Relaxed structures: FeCoPtNi

A uniaxial stress strained FeCoPtNi along [010]. Positive strain is tensile. Indices refer to the conventional cell of the ordered crystal (Pmmm). On the tetragonal axes of the simpler crystal in which Fe and Co aren't told apart, [010] is of the type <100>. The atoms and the rest of the lattice relaxed, so that the only stress is the imposed one.

FeCoPtNi (Pmmm), -2% uniaxial strain along [010], spin-polarized, relaxed in PBEsol (VASP):
{"group": "Pmmm", "cell": {"a": 3.534, "b": 3.617, "c": 3.71}, "sites": [["Co", "1f", 0.5, 0.5, 0], ["Fe", "1a", 0, 0, 0], ["Ni", "1g", 0, 0.5, 0.5], ["Pt", "1d", 0.5, 0, 0.5]]}

FeCoPtNi (Pmmm), -2% uniaxial strain along [010], spin-polarized, relaxed in LDA (SIESTA):
{"group": "Pmmm", "cell": {"a": 3.503, "b": 3.575, "c": 3.679}, "sites": [["Co", "1f", 0.5, 0.5, 0], ["Fe", "1a", 0, 0, 0], ["Ni", "1g", 0, 0.5, 0.5], ["Pt", "1d", 0.5, 0, 0.5]]}

FeCoPtNi (Pmmm), -1% uniaxial strain along [010], spin-polarized, relaxed in PBEsol (VASP):
{"group": "Pmmm", "cell": {"a": 3.57, "b": 3.6, "c": 3.697}, "sites": [["Co", "1f", 0.5, 0.5, 0], ["Fe", "1a", 0, 0, 0], ["Ni", "1g", 0, 0.5, 0.5], ["Pt", "1d", 0.5, 0, 0.5]]}

FeCoPtNi (Pmmm), -1% uniaxial strain along [010], spin-polarized, relaxed in LDA (SIESTA):
{"group": "Pmmm", "cell": {"a": 3.538, "b": 3.558, "c": 3.666}, "sites": [["Co", "1f", 0.5, 0.5, 0], ["Fe", "1a", 0, 0, 0], ["Ni", "1g", 0, 0.5, 0.5], ["Pt", "1d", 0.5, 0, 0.5]]}

FeCoPtNi (Pmmm), +1% uniaxial strain along [010], spin-polarized, relaxed in LDA (SIESTA):
{"group": "Pmmm", "cell": {"a": 3.527, "b": 3.61, "c": 3.639}, "sites": [["Co", "1f", 0.5, 0.5, 0], ["Fe", "1a", 0, 0, 0], ["Ni", "1d", 0.5, 0, 0.5], ["Pt", "1g", 0, 0.5, 0.5]]}

FeCoPtNi (Pmmm), +2% uniaxial strain along [010], spin-polarized, relaxed in PBEsol (VASP):
{"group": "Pmmm", "cell": {"a": 3.553, "b": 3.664, "c": 3.679}, "sites": [["Co", "1d", 0.5, 0, 0.5], ["Fe", "1a", 0, 0, 0], ["Ni", "1f", 0.5, 0.5, 0], ["Pt", "1g", 0, 0.5, 0.5]]}

FeCoPtNi (Pmmm), +2% uniaxial strain along [010], spin-polarized, relaxed in LDA (SIESTA):
{"group": "Pmmm", "cell": {"a": 3.515, "b": 3.625, "c": 3.646}, "sites": [["Co", "1d", 0.5, 0, 0.5], ["Fe", "1a", 0, 0, 0], ["Ni", "1f", 0.5, 0.5, 0], ["Pt", "1g", 0, 0.5, 0.5]]}

FeCoPtNi (Pmmm), +2% uniaxial strain along [010], other dimensions held, spin-polarized, relaxed in PBEsol (VASP):
{"group": "Pmmm", "cell": {"a": 3.584, "b": 3.679, "c": 3.685}, "sites": [["Co", "1f", 0.5, 0.5, 0], ["Fe", "1a", 0, 0, 0], ["Ni", "1d", 0.5, 0, 0.5], ["Pt", "1g", 0, 0.5, 0.5]]}

FeCoPtNi (Pmmm), +2% uniaxial strain along [010], other dimensions held, spin-polarized, relaxed in LDA (SIESTA):
{"group": "Pmmm", "cell": {"a": 3.543, "b": 3.646, "c": 3.651}, "sites": [["Co", "1f", 0.5, 0.5, 0], ["Fe", "1a", 0, 0, 0], ["Ni", "1d", 0.5, 0, 0.5], ["Pt", "1g", 0, 0.5, 0.5]]}
